Relaxed structures: Hf3VSe8

Sheets with different numbers of layers were taken from layered Hf3VSe8, stacked as in the bulk. Each sheet stands free in vacuum, and its atoms and in-plane lattice relaxed.

Hf3VSe8 (C2/m), relaxed in r2SCAN+rVV10 (VASP) (doubtful):
{"group": "C2/m", "cell": {"a": 12.352, "b": 7.322, "c": 8.845, "beta": 134.2}, "sites": [["Hf", "2d", 0, 0.5, 0.5], ["Hf", "4e", 0.25, 0.25, 0], ["Se", "4i", 0.2046, 0, 0.1671], ["Se", "4i", 0.2152, 0.5, 0.1806], ["Se", "8j", 0.0446, 0.2395, 0.34], ["V", "2c", 0, 0, 0.5]]}

A sheet of Hf3VSe8 (C2/m), 1 layer, relaxed in PBE+D3(BJ) (GPAW) (doubtful):
12
Lattice="7.2449 0 0 -3.6224 6.2742 0 0 0 16.2614" pbc="T T F"
Se 0 1.051 6.488
Se 3.622 1.143 6.552
Se -1.891 4.142 6.552
Se 1.891 4.142 6.552
Hf 1.811 0.005 8.131
Hf 5.434 0.005 8.131
Hf 0 3.142 8.131
V 3.622 3.142 8.131
Se 1.891 2.143 9.709
Se 5.353 2.143 9.709
Se 3.622 5.141 9.709
Se 0 5.234 9.774

A sheet of Hf3VSe8 (C2/m), 2 layers, relaxed in PBE+D3(BJ) (GPAW) (doubtful):
24
Lattice="7.2357 0 0 -3.6178 6.2671 0 0 0 22.2926" pbc="T T F"
Se 0 1.047 6.47
Se 3.618 1.155 6.55
Se -1.901 4.136 6.543
Se 1.901 4.136 6.543
Hf 1.811 0.004 8.112
Hf 5.425 0.004 8.112
Hf 0 3.148 8.095
V 3.618 3.136 8.175
Se 1.877 2.141 9.697
Se 5.359 2.141 9.697
Se 3.618 5.149 9.711
Se 0 5.223 9.748
Se 3.618 1.064 12.545
Se 0 1.139 12.582
Se -1.741 4.146 12.595
Se 1.741 4.146 12.595
V 0 3.151 14.118
Hf 1.811 0.016 14.18
Hf 5.425 0.016 14.18
Hf 3.618 3.14 14.197
Se 1.716 2.151 15.75
Se 5.519 2.151 15.75
Se 0 5.132 15.743
Se 3.618 5.241 15.822

A sheet of Hf3VSe8 (C2/m), 2 layers, relaxed in r2SCAN+rVV10 (VASP) (doubtful):
24
Lattice="7.3236 0 0 -3.6618 6.3417 0 0 0 22.2926" pbc="T T F"
Se 0 1.055 6.447
Se 3.662 1.155 6.515
Se -1.917 4.182 6.511
Se 1.917 4.182 6.511
Hf 0 3.179 8.027
Hf -1.828 6.339 8.04
Hf 1.828 6.339 8.04
V 3.662 3.164 8.1
Se 1.898 2.158 9.59
Se 5.425 2.158 9.59
Se 3.662 5.207 9.599
Se 0 5.283 9.637
Se 3.662 1.079 12.655
Se 0 1.155 12.694
Se -1.763 4.204 12.703
Se 1.763 4.204 12.703
V 0 3.198 14.193
Hf 1.834 0.023 14.253
Hf 5.489 0.023 14.253
Hf 3.662 3.183 14.266
Se 1.745 2.18 15.782
Se 5.579 2.18 15.782
Se 0 5.207 15.778
Se 3.662 5.307 15.846
